Relaxed structures: CdHgTe2

One point defect at a time was put into CdHgTe2: Hg-on-Cd antisite; Hg interstitial. The perfect cell has 32 atoms. Its lattice was held, and the atoms relaxed.

A neutral Hg-on-Cd antisite in CdHgTe2 (P-4m2), 32-atom cell, relaxed in PBEsol (VASP):
{"group": "I-42m", "cell": {"a": 13.031, "c": 12.98}, "sites": [["Cd", "2a", 0, 0, 0], ["Cd", "4c", 0, 0.5, 0], ["Cd", "8i", 0.25, 0.25, 0], ["Hg", "2b", 0, 0, 0.5], ["Hg", "16j", 0.0002, 0.25, 0.7502], ["Te", "8i", 0.125, 0.125, 0.1245], ["Te", "8i", 0.1252, 0.1252, 0.6248], ["Te", "16j", 0.1248, 0.3748, 0.3756]]}

A neutral Hg interstitial in CdHgTe2 (P-4m2), 32-atom cell, relaxed in PBEsol (VASP):
33
Lattice="0 -6.4898 9.214 -9.214 -6.4898 0 9.214 -6.4898 0" pbc="T T T"
Hg 4.569 -6.546 0.013
Hg 0.051 -0.063 0.015
Cd -2.296 -9.829 2.202
Te -4.649 -8.15 2.226
Te 0.055 -8.148 2.229
Cd -2.296 -3.309 2.238
Cd 2.31 -9.792 2.266
Te 4.614 -8.217 2.264
Cd 2.31 -3.306 2.267
Te 0.008 -1.728 2.268
Hg -0.05 -13.139 4.58
Hg 4.48 -12.923 4.58
Te -2.297 -11.489 4.58
Te -6.781 -11.391 4.58
Te 2.19 -11.386 4.58
Te 6.912 -11.334 4.58
Hg -2.297 -8.167 4.58
Hg 4.678 -6.655 4.58
Hg 0.13 -6.419 4.58
Te 0.008 -14.708 6.892
Te 4.565 -14.64 6.933
Cd -6.904 -9.795 6.892
Cd 2.31 -9.792 6.894
Cd 6.918 -9.799 6.922
Te 4.614 -8.217 6.896
Te 0.055 -8.148 6.93
Cd -2.296 -9.829 6.958
Hg -4.645 -13.036 9.147
Hg 0.051 -13.043 9.145
Te -2.295 -11.465 9.196
Te 6.919 -11.465 9.178
Te -6.905 -11.389 9.187
Te 2.309 -11.389 9.186
